Relaxed structures: ScGa2AlO6

A uniaxial stress strained ScGa2AlO6 along [0001]. Positive strain is tensile. The atoms and the rest of the lattice relaxed, so that the only stress is the imposed one.

ScGa2AlO6 (R3), -2.4% uniaxial strain along [0001], relaxed in PBEsol (VASP):
{"group": "R3", "cell": {"a": 5.069, "c": 13.09}, "sites": [["Al", "3a", 0, 0, 0.1478], ["Ga", "3a", 0, 0, 0.3593], ["Ga", "3a", 0, 0, 0.6452], ["O", "9b", 0.0106, 0.3618, 0.4145], ["O", "9b", 0.0265, 0.7245, 0.2472], ["Sc", "3a", 0, 0, 0.8628]]}

ScGa2AlO6 (R3), -1.2% uniaxial strain along [0001], relaxed in PBEsol (VASP):
{"group": "R3", "cell": {"a": 5.055, "c": 13.251}, "sites": [["Al", "3a", 0, 0, 0.1481], ["Ga", "3a", 0, 0, 0.3585], ["Ga", "3a", 0, 0, 0.6457], ["O", "9b", 0.0105, 0.3613, 0.4147], ["O", "9b", 0.0259, 0.7238, 0.2474], ["Sc", "3a", 0, 0, 0.8615]]}

ScGa2AlO6 (R3), +1.2% uniaxial strain along [0001], relaxed in PBEsol (VASP):
{"group": "R3", "cell": {"a": 5.029, "c": 13.573}, "sites": [["Al", "3a", 0, 0, 0.8516], ["Ga", "3a", 0, 0, 0.3534], ["Ga", "3a", 0, 0, 0.643], ["O", "9b", 0.0269, 0.3435, 0.9183], ["O", "9b", 0.0556, 0.6915, 0.4188], ["Sc", "3a", 0, 0, 0.1408]]}

ScGa2AlO6 (R3), +2.4% uniaxial strain along [0001], relaxed in PBEsol (VASP):
{"group": "R3", "cell": {"a": 5.016, "c": 13.734}, "sites": [["Al", "3a", 0, 0, 0.8514], ["Ga", "3a", 0, 0, 0.3529], ["Ga", "3a", 0, 0, 0.6437], ["O", "9b", 0.0264, 0.3434, 0.9182], ["O", "9b", 0.0548, 0.6909, 0.4185], ["Sc", "3a", 0, 0, 0.1418]]}

ScGa2AlO6 (R3), +2.4% uniaxial strain along [0001], other dimensions held, relaxed in PBEsol (VASP):
{"group": "R3", "cell": {"a": 5.042, "c": 13.734}, "sites": [["Al", "3a", 0, 0, 0.8515], ["Ga", "3a", 0, 0, 0.3534], ["Ga", "3a", 0, 0, 0.6436], ["O", "9b", 0.0264, 0.3436, 0.9181], ["O", "9b", 0.0547, 0.6904, 0.4185], ["Sc", "3a", 0, 0, 0.1418]]}
